Relaxed structures: Mg4GeSe3S2

In Mg4GeSe3S2, every Se atom was replaced by O or Te. Each began in the structure of Mg4GeSe3S2, and the atoms and the lattice relaxed within its symmetry.

Mg4GeSe3S2 (Cm), relaxed in r2SCAN:
{"group": "Cm", "cell": {"a": 12.078, "b": 5.44, "c": 8.544, "beta": 134.97}, "sites": [["Ge", "2a", 0.0035, 0.5, 0.0083], ["Mg", "2a", 0.1045, 0, 0.8051], ["Mg", "2a", 0.1954, 0.5, 0.5779], ["Mg", "2a", 0.3041, 0, 0.3976], ["Mg", "2a", 0.3947, 0.5, 0.204], ["S", "2a", 0.3086, 0.5, 0.4098], ["S", "2a", 0.3976, 0, 0.2045], ["Se", "2a", 0.0001, 0, 0.0018], ["Se", "2a", 0.1037, 0.5, 0.7985], ["Se", "2a", 0.1971, 0, 0.5925]]}

Mg4GeS2O3 (Cm), unstable to distortion according to a learned potential, relaxed in PBEsol:
{"group": "Cm", "cell": {"a": 11.312, "b": 4.79, "c": 6.758, "beta": 125.99}, "sites": [["Ge", "2a", 0.06, 0.5, 0.9972], ["Mg", "2a", 0.1294, 0.5, 0.5531], ["Mg", "2a", 0.1339, 0, 0.8295], ["Mg", "2a", 0.2343, 0, 0.3865], ["Mg", "2a", 0.4233, 0.5, 0.1644], ["O", "2a", 0.0568, 0, 0.0357], ["O", "2a", 0.1186, 0, 0.525], ["O", "2a", 0.1781, 0.5, 0.8779], ["S", "2a", 0.2895, 0.5, 0.4309], ["S", "2a", 0.3855, 0, 0.2]]}

Mg4GeTe3S2 (Cm), unstable to distortion according to a learned potential, relaxed in PBEsol:
{"group": "Cm", "cell": {"a": 12.576, "b": 5.694, "c": 8.936, "beta": 133.86}, "sites": [["Ge", "2a", 0.0189, 0.5, 0.027], ["Mg", "2a", 0.1475, 0, 0.8634], ["Mg", "2a", 0.1871, 0.5, 0.5439], ["Mg", "2a", 0.2998, 0, 0.3822], ["Mg", "2a", 0.3917, 0.5, 0.2149], ["S", "2a", 0.2832, 0.5, 0.372], ["S", "2a", 0.4029, 0, 0.2192], ["Te", "2a", 0.0965, 0.5, 0.7954], ["Te", "2a", 0.1924, 0, 0.5904], ["Te", "2a", 0.4894, 0.5, 0.9916]]}

Mg4GeTe3S2 (Cm), held on the lattice of Mg4GeSe3S2, relaxed in r2SCAN:
{"group": "Cm", "cell": {"a": 12.08, "b": 5.44, "c": 8.545, "beta": 134.97}, "sites": [["Ge", "2a", 0.0122, 0.5, 0.0278], ["Mg", "2a", 0.1066, 0, 0.8116], ["Mg", "2a", 0.1846, 0.5, 0.545], ["Mg", "2a", 0.3056, 0, 0.3847], ["Mg", "2a", 0.3933, 0.5, 0.2175], ["S", "2a", 0.3113, 0.5, 0.4102], ["S", "2a", 0.3967, 0, 0.2019], ["Te", "2a", 0.1015, 0.5, 0.7988], ["Te", "2a", 0.2057, 0, 0.602], ["Te", "2a", 0.4919, 0.5, 0.0005]]}

Mg4GeTe3S2 (Cm), held on the lattice of Mg4GeSe3S2, relaxed in PBEsol:
{"group": "Cm", "cell": {"a": 12.007, "b": 5.411, "c": 8.495, "beta": 134.96}, "sites": [["Ge", "2a", 0.4864, 0, 0.9672], ["Mg", "2a", 0.1075, 0, 0.781], ["Mg", "2a", 0.1976, 0.5, 0.6178], ["Mg", "2a", 0.319, 0, 0.4557], ["Mg", "2a", 0.3959, 0.5, 0.1888], ["S", "2a", 0.1058, 0.5, 0.8014], ["S", "2a", 0.1904, 0, 0.5889], ["Te", "2a", 0.0125, 0, 0.0017], ["Te", "2a", 0.2937, 0.5, 0.3954], ["Te", "2a", 0.4006, 0, 0.2022]]}
